Cubic Sc4MnRu6Ge6 from first principles

The starting structure is that of Sc4Ru7Ge6 (Im-3m), with the Ru on one of its sites replaced by Mn.

Method
VASP relaxed the atoms and the lattice in PBE, with PBE PAW potentials (Sc_sv, Mn_pv, Ge_d, Ru_pv), a 520 eV cutoff, Gaussian smearing of 0.1 eV and 5×5×5 k-points along the computed cell's own vectors. The spins are collinear and spin–orbit coupling is left out, so no moment has an orbital part. An atom's moment is the part within a sphere round it, so the atoms' moments needn't add up to the cell's. In a test, such moments on V to Ni lay typically 0.2 to 0.4 μB from measured ordered moments.

Computing times, on virtual CPUs of a shared Intel Xeon server
Method | k-points | Work | Runs | Total CPU time
PBE (VASP) | 5×5×5 | 1 cell of 17 atoms, relaxed | 2 | 33 min
A total includes any relaxation, mostly from another method's geometry, and further runs for band edges, spin states, other properties or references, whose cells and meshes can differ.

The PBE formation energy is against the pure elements, each relaxed by the same method, and has no fitted corrections. In a test on known compounds, such values lay typically 0.05 eV per atom from measured enthalpies, and over 0.18 in one case of ten. It doesn't show whether the crystal is stable against other compounds.

Results
Property | Method and value
Net spin moment of the 17-atom cell | PBE gives 2.68 μB
Formation energy | PBE gives −0.557 eV/atom
Volume | PBE gives 16.00 Å³ per atom

In PBE the state given has parallel spins, and no gap or one of under 0.1 eV. Its spins started with sizes of 4 μB on Mn. The crystal was relaxed from a start with parallel spins. No other order was tried, so the true one is left open. The relaxation kept the symmetry of the atoms and their starting spins. Any distortions of under 0.02 Å were then averaged out.

Structure
The crystal is cubic (Im-3m). Its 17-atom cell in JSON:
{"lattice_angstrom": [[-4.0818, 4.0818, 4.0818], [4.0818, -4.0818, 4.0818], [4.0818, 4.0818, -4.0818]], "species": ["Sc", "Sc", "Sc", "Sc", "Mn", "Ge", "Ge", "Ge", "Ge", "Ge", "Ge", "Ru", "Ru", "Ru", "Ru", "Ru", "Ru"], "fractional": [[0.0, 0.0, 0.5], [0.0, 0.5, 0.0], [0.5, 0.0, 0.0], [0.5, 0.5, 0.5], [0.0, 0.0, 0.0], [0.6914, 0.6914, 0.0], [0.3086, 0.0, 0.3086], [0.0, 0.3086, 0.3086], [0.3086, 0.3086, 0.0], [0.6914, 0.0, 0.6914], [0.0, 0.6914, 0.6914], [0.75, 0.25, 0.5], [0.75, 0.5, 0.25], [0.5, 0.25, 0.75], [0.25, 0.5, 0.75], [0.25, 0.75, 0.5], [0.5, 0.75, 0.25]]}

Spin moments in μB, in the same order of atoms:
PBE: 0.01 0.01 0.01 0.01 2.64 −0.02 −0.02 −0.02 −0.02 −0.02 −0.02 −0.01 −0.01 −0.01 −0.01 −0.01 −0.01